Relaxed structures: W6CoPtNi4

Biaxial strain was applied to W6CoPtNi4 in the (100) plane. Positive strain is tensile. Indices refer to the conventional cell of the ordered crystal (Amm2). The atoms and the rest of the lattice relaxed, so that the only stress is the imposed one.

W6CoPtNi4 (Amm2), relaxed in r2SCAN (our DFT code):
{"group": "Amm2", "cell": {"a": 2.659, "b": 5.302, "c": 22.876}, "sites": [["Co", "2b", 0.5, 0, 0.3349], ["Ni", "2b", 0.5, 0, 0.4969], ["Ni", "2b", 0.5, 0, 0.6672], ["Ni", "2b", 0.5, 0, 0.8358], ["Ni", "2b", 0.5, 0, 0.998], ["Pt", "2b", 0.5, 0, 0.1669], ["W", "4d", 0, 0.2438, 0.5783], ["W", "4d", 0, 0.2455, 0.7556], ["W", "4d", 0, 0.2492, 0.4162]]}

W6CoPtNi4 (Amm2), relaxed in OFR2 (VASP):
{"group": "Amm2", "cell": {"a": 2.653, "b": 5.294, "c": 22.783}, "sites": [["Co", "2b", 0.5, 0, 0.3349], ["Ni", "2b", 0.5, 0, 0.4969], ["Ni", "2b", 0.5, 0, 0.6672], ["Ni", "2b", 0.5, 0, 0.8358], ["Ni", "2b", 0.5, 0, 0.998], ["Pt", "2b", 0.5, 0, 0.167], ["W", "4d", 0, 0.2438, 0.5784], ["W", "4d", 0, 0.2457, 0.7556], ["W", "4d", 0, 0.2491, 0.4161]]}

W6CoPtNi4 (Amm2), relaxed in HSE06 (our DFT code):
{"group": "Amm2", "cell": {"a": 2.646, "b": 5.28, "c": 22.913}, "sites": [["Co", "2b", 0.5, 0, 0.3349], ["Ni", "2b", 0.5, 0, 0.4969], ["Ni", "2b", 0.5, 0, 0.6674], ["Ni", "2b", 0.5, 0, 0.8356], ["Ni", "2b", 0.5, 0, 0.9979], ["Pt", "2b", 0.5, 0, 0.167], ["W", "4d", 0, 0.2438, 0.5783], ["W", "4d", 0, 0.2459, 0.7556], ["W", "4d", 0, 0.2489, 0.4162]]}

W6CoPtNi4 (Amm2), -1.5% biaxial strain in the (100) plane, relaxed in r2SCAN (our DFT code):
{"group": "Amm2", "cell": {"a": 2.682, "b": 5.223, "c": 22.533}, "sites": [["Co", "2b", 0.5, 0, 0.3351], ["Ni", "2b", 0.5, 0, 0.497], ["Ni", "2b", 0.5, 0, 0.667], ["Ni", "2b", 0.5, 0, 0.8359], ["Ni", "2b", 0.5, 0, 0.998], ["Pt", "2b", 0.5, 0, 0.1669], ["W", "4d", 0, 0.2444, 0.578], ["W", "4d", 0, 0.2456, 0.7557], ["W", "4d", 0, 0.2495, 0.4163]]}

W6CoPtNi4 (Amm2), -1.5% biaxial strain in the (100) plane, relaxed in PBEsol (our DFT code):
{"group": "Amm2", "cell": {"a": 2.675, "b": 5.211, "c": 22.408}, "sites": [["Co", "2b", 0.5, 0, 0.335], ["Ni", "2b", 0.5, 0, 0.4971], ["Ni", "2b", 0.5, 0, 0.6669], ["Ni", "2b", 0.5, 0, 0.8358], ["Ni", "2b", 0.5, 0, 0.998], ["Pt", "2b", 0.5, 0, 0.1669], ["W", "4d", 0, 0.2446, 0.5782], ["W", "4d", 0, 0.2459, 0.7557], ["W", "4d", 0, 0.2492, 0.4163]]}

W6CoPtNi4 (Amm2), -1.5% biaxial strain in the (100) plane, relaxed in OFR2 (VASP):
{"group": "Amm2", "cell": {"a": 2.678, "b": 5.215, "c": 22.442}, "sites": [["Co", "2b", 0.5, 0, 0.335], ["Ni", "2b", 0.5, 0, 0.497], ["Ni", "2b", 0.5, 0, 0.667], ["Ni", "2b", 0.5, 0, 0.8359], ["Ni", "2b", 0.5, 0, 0.998], ["Pt", "2b", 0.5, 0, 0.1669], ["W", "4d", 0, 0.2444, 0.5781], ["W", "4d", 0, 0.2457, 0.7557], ["W", "4d", 0, 0.2493, 0.4163]]}

W6CoPtNi4 (Amm2), -1.5% biaxial strain in the (100) plane, relaxed in HSE06 (our DFT code):
{"group": "Amm2", "cell": {"a": 2.667, "b": 5.202, "c": 22.57}, "sites": [["Co", "2b", 0.5, 0, 0.3351], ["Ni", "2b", 0.5, 0, 0.4972], ["Ni", "2b", 0.5, 0, 0.6671], ["Ni", "2b", 0.5, 0, 0.8357], ["Ni", "2b", 0.5, 0, 0.9979], ["Pt", "2b", 0.5, 0, 0.1669], ["W", "4d", 0, 0.2447, 0.578], ["W", "4d", 0, 0.2459, 0.7557], ["W", "4d", 0, 0.2494, 0.4163]]}

W6CoPtNi4 (Amm2), -3% biaxial strain in the (100) plane, relaxed in r2SCAN (our DFT code):
{"group": "Amm2", "cell": {"a": 2.71, "b": 5.143, "c": 22.189}, "sites": [["Co", "2b", 0.5, 0, 0.3352], ["Ni", "2b", 0.5, 0, 0.4972], ["Ni", "2b", 0.5, 0, 0.6669], ["Ni", "2b", 0.5, 0, 0.8359], ["Ni", "2b", 0.5, 0, 0.998], ["Pt", "2b", 0.5, 0, 0.1668], ["W", "4d", 0, 0.2449, 0.5778], ["W", "4d", 0, 0.2458, 0.7558], ["W", "4d", 0, 0.2496, 0.4164]]}

W6CoPtNi4 (Amm2), -3% biaxial strain in the (100) plane, relaxed in PBEsol (our DFT code):
{"group": "Amm2", "cell": {"a": 2.704, "b": 5.132, "c": 22.067}, "sites": [["Co", "2b", 0.5, 0, 0.3351], ["Ni", "2b", 0.5, 0, 0.4972], ["Ni", "2b", 0.5, 0, 0.6668], ["Ni", "2b", 0.5, 0, 0.8359], ["Ni", "2b", 0.5, 0, 0.998], ["Pt", "2b", 0.5, 0, 0.1669], ["W", "4d", 0, 0.2451, 0.5779], ["W", "4d", 0, 0.2461, 0.7558], ["W", "4d", 0, 0.2493, 0.4164]]}

W6CoPtNi4 (Amm2), -3% biaxial strain in the (100) plane, relaxed in OFR2 (VASP):
{"group": "Amm2", "cell": {"a": 2.707, "b": 5.136, "c": 22.1}, "sites": [["Co", "2b", 0.5, 0, 0.3352], ["Ni", "2b", 0.5, 0, 0.4972], ["Ni", "2b", 0.5, 0, 0.6668], ["Ni", "2b", 0.5, 0, 0.8359], ["Ni", "2b", 0.5, 0, 0.9979], ["Pt", "2b", 0.5, 0, 0.1669], ["W", "4d", 0, 0.245, 0.5778], ["W", "4d", 0, 0.2459, 0.7559], ["W", "4d", 0, 0.2495, 0.4164]]}

W6CoPtNi4 (Amm2), -3% biaxial strain in the (100) plane, relaxed in HSE06 (our DFT code):
{"group": "Amm2", "cell": {"a": 2.691, "b": 5.122, "c": 22.226}, "sites": [["Co", "2b", 0.5, 0, 0.3352], ["Ni", "2b", 0.5, 0, 0.4973], ["Ni", "2b", 0.5, 0, 0.667], ["Ni", "2b", 0.5, 0, 0.8358], ["Ni", "2b", 0.5, 0, 0.9979], ["Pt", "2b", 0.5, 0, 0.1668], ["W", "4d", 0, 0.2453, 0.5778], ["W", "4d", 0, 0.246, 0.7558], ["W", "4d", 0, 0.2497, 0.4164]]}

W6CoPtNi4 (Amm2), -4.5% biaxial strain in the (100) plane, relaxed in r2SCAN (our DFT code):
{"group": "Amm2", "cell": {"a": 2.755, "b": 5.064, "c": 21.846}, "sites": [["Co", "2b", 0.5, 0, 0.3352], ["Ni", "2b", 0.5, 0, 0.4973], ["Ni", "2b", 0.5, 0, 0.6669], ["Ni", "2b", 0.5, 0, 0.8359], ["Ni", "2b", 0.5, 0, 0.998], ["Pt", "2b", 0.5, 0, 0.1669], ["W", "4d", 0, 0.2455, 0.5776], ["W", "4d", 0, 0.2463, 0.7559], ["W", "4d", 0, 0.2496, 0.4164]]}

W6CoPtNi4 (Amm2), -4.5% biaxial strain in the (100) plane, relaxed in PBEsol (our DFT code):
{"group": "Amm2", "cell": {"a": 2.754, "b": 5.053, "c": 21.726}, "sites": [["Co", "2b", 0.5, 0, 0.3352], ["Ni", "2b", 0.5, 0, 0.4973], ["Ni", "2b", 0.5, 0, 0.6668], ["Ni", "2b", 0.5, 0, 0.8358], ["Ni", "2b", 0.5, 0, 0.9979], ["Pt", "2b", 0.5, 0, 0.1669], ["W", "4d", 0, 0.2456, 0.5777], ["W", "4d", 0, 0.2466, 0.7559], ["W", "4d", 0, 0.2493, 0.4163]]}

W6CoPtNi4 (Amm2), -4.5% biaxial strain in the (100) plane, relaxed in OFR2 (VASP):
{"group": "Amm2", "cell": {"a": 2.758, "b": 5.056, "c": 21.758}, "sites": [["Co", "2b", 0.5, 0, 0.3352], ["Ni", "2b", 0.5, 0, 0.4973], ["Ni", "2b", 0.5, 0, 0.6669], ["Ni", "2b", 0.5, 0, 0.8359], ["Ni", "2b", 0.5, 0, 0.9979], ["Pt", "2b", 0.5, 0, 0.1669], ["W", "4d", 0, 0.2456, 0.5777], ["W", "4d", 0, 0.2465, 0.756], ["W", "4d", 0, 0.2495, 0.4163]]}

W6CoPtNi4 (Amm2), -4.5% biaxial strain in the (100) plane, relaxed in HSE06 (our DFT code):
{"group": "Amm2", "cell": {"a": 2.734, "b": 5.043, "c": 21.883}, "sites": [["Co", "2b", 0.5, 0, 0.3355], ["Ni", "2b", 0.5, 0, 0.4972], ["Ni", "2b", 0.5, 0, 0.6669], ["Ni", "2b", 0.5, 0, 0.836], ["Ni", "2b", 0.5, 0, 0.9978], ["Pt", "2b", 0.5, 0, 0.1668], ["W", "4d", 0, 0.2457, 0.5773], ["W", "4d", 0, 0.2459, 0.7559], ["W", "4d", 0, 0.2499, 0.4167]]}

W6CoPtNi4 (Amm2), -4.5% biaxial strain in the (100) plane, other dimensions held, relaxed in r2SCAN (our DFT code):
{"group": "Amm2", "cell": {"a": 2.659, "b": 5.064, "c": 21.846}, "sites": [["Co", "2b", 0.5, 0, 0.3352], ["Ni", "2b", 0.5, 0, 0.4971], ["Ni", "2b", 0.5, 0, 0.6668], ["Ni", "2b", 0.5, 0, 0.836], ["Ni", "2b", 0.5, 0, 0.9979], ["Pt", "2b", 0.5, 0, 0.1668], ["W", "4d", 0, 0.245, 0.5777], ["W", "4d", 0, 0.2457, 0.7559], ["W", "4d", 0, 0.2496, 0.4165]]}

W6CoPtNi4 (Amm2), -4.5% biaxial strain in the (100) plane, other dimensions held, relaxed in PBEsol (our DFT code):
{"group": "Amm2", "cell": {"a": 2.65, "b": 5.053, "c": 21.726}, "sites": [["Co", "2b", 0.5, 0, 0.3352], ["Ni", "2b", 0.5, 0, 0.4971], ["Ni", "2b", 0.5, 0, 0.6668], ["Ni", "2b", 0.5, 0, 0.836], ["Ni", "2b", 0.5, 0, 0.9979], ["Pt", "2b", 0.5, 0, 0.1669], ["W", "4d", 0, 0.2451, 0.5778], ["W", "4d", 0, 0.246, 0.7558], ["W", "4d", 0, 0.2494, 0.4164]]}

W6CoPtNi4 (Amm2), -4.5% biaxial strain in the (100) plane, other dimensions held, relaxed in OFR2 (VASP):
{"group": "Amm2", "cell": {"a": 2.654, "b": 5.056, "c": 21.758}, "sites": [["Co", "2b", 0.5, 0, 0.3352], ["Ni", "2b", 0.5, 0, 0.4971], ["Ni", "2b", 0.5, 0, 0.6668], ["Ni", "2b", 0.5, 0, 0.836], ["Ni", "2b", 0.5, 0, 0.9979], ["Pt", "2b", 0.5, 0, 0.1668], ["W", "4d", 0, 0.245, 0.5777], ["W", "4d", 0, 0.2459, 0.7559], ["W", "4d", 0, 0.2495, 0.4165]]}

W6CoPtNi4 (Amm2), -4.5% biaxial strain in the (100) plane, other dimensions held, relaxed in HSE06 (our DFT code):
{"group": "Amm2", "cell": {"a": 2.645, "b": 5.043, "c": 21.883}, "sites": [["Co", "2b", 0.5, 0, 0.3353], ["Ni", "2b", 0.5, 0, 0.4972], ["Ni", "2b", 0.5, 0, 0.6669], ["Ni", "2b", 0.5, 0, 0.8359], ["Ni", "2b", 0.5, 0, 0.9978], ["Pt", "2b", 0.5, 0, 0.1668], ["W", "4d", 0, 0.2453, 0.5777], ["W", "4d", 0, 0.246, 0.7559], ["W", "4d", 0, 0.2496, 0.4165]]}
